Orthorhombic Ta2RhPt from first principles

Ta2RhPt was modelled from V2RhPt (Cmmm) by replacing V by Ta.

How was it computed?
The geometry is from r2SCAN (VASP, 500 eV cutoff) under symmetry constraints. Single-point runs followed with the hybrid HSE06 (VASP) and RPA@r2SCAN (VASP). Values from the machine-learned potential MACE-MPA-0 follow a separate relaxation.

Computing times, on virtual CPUs of a shared Intel Xeon server
Method | k-points | One run
r2SCAN (VASP) | 8×8×13 | not given
r2SCAN (GPAW) | 8×8×13 | 2.2 min on 8 CPUs
TPSS (VASP) | 8×8×13 | not given
TM (VASP) | 8×8×13 | not given
HSE06 (VASP) | 8×8×12 | not given
RPA@r2SCAN (VASP) | n/a | not given
MACE-MPA-0 | n/a | under 1 s on 1 CPU
PBEsol+DMFT (w2dynamics) | 16×10×10 | not given
One run is the wall time to compute the 4-atom cell from scratch, at fixed geometry with those k-points, plus any analysis of its bands, orbitals and charges, which differs between methods. HSE06 (VASP) takes its exact exchange from every second k-point along each axis. The RPA's time for a cell covers about twenty starts of its program, on the primitive cell and several k-meshes, which count as one run. DMFT's k-points and times are for primitive cells, which can have fewer atoms, and one run covers its bands and all the iterations of its loop.

The RPA's numerical error is about 5 meV per atom in a crystal with a clear gap and 15 in one without, or at times three times that, so it doesn't resolve smaller differences. The Fermi velocity is from interpolated bands, which at times puts it 10 to 20% too low. HSE06 tends to make a metal's bands too wide and its moments too large, so a GGA is often nearer to measurement. The density of states is a broadened average over interpolated bands, and can be 20% or more from the value at the Fermi level itself.

What does the calculation predict?
Property | Method and value
Formation energy (eV/atom) | r2SCAN gives −0.600, RPA@r2SCAN gives −0.587, MACE-MPA-0 gives −0.575
Volume per atom (Å³) | r2SCAN gives 15.91, MACE-MPA-0 gives 16.16
Bulk modulus (GPa) | r2SCAN gives 262, MACE-MPA-0 gives 253
Density of states at E_F (states/eV per atom) | r2SCAN gives 0.64, HSE06 gives 0.49
Shear modulus (GPa) | r2SCAN gives 108, MACE-MPA-0 gives 93
Debye temperature from elasticity (K) | r2SCAN gives 332, MACE-MPA-0 gives 310
Mean Fermi velocity (10⁵ m/s) | r2SCAN gives 6.0, HSE06 gives 7.9

It has no band gap in r2SCAN. It has none in HSE06 either. Dynamical mean-field theory (PBEsol+DMFT in w2dynamics; U = 4.5 eV and J = 0.67 eV on Rh d) describes the paramagnet at 600 K. Such results depend on U and J. The paramagnet is a Fermi liquid. It has a mass enhancement of 1.0 and no large unscreened d moment.

What is known of its stability?
At 0 K, MACE-MPA-0 finds no imaginary vibration in a supercell of 64 atoms.

Where are the atoms?
The crystal is orthorhombic (Cmmm). Its primitive cell in extended XYZ format, in Å:
4
Lattice="2.8204 -3.9912 0 2.8204 3.9912 0 0 0 2.8273" pbc="T T T"
Ta 1.41 1.996 0
Ta 1.41 -1.996 0
Rh 2.82 0 1.414
Pt 0 0 1.414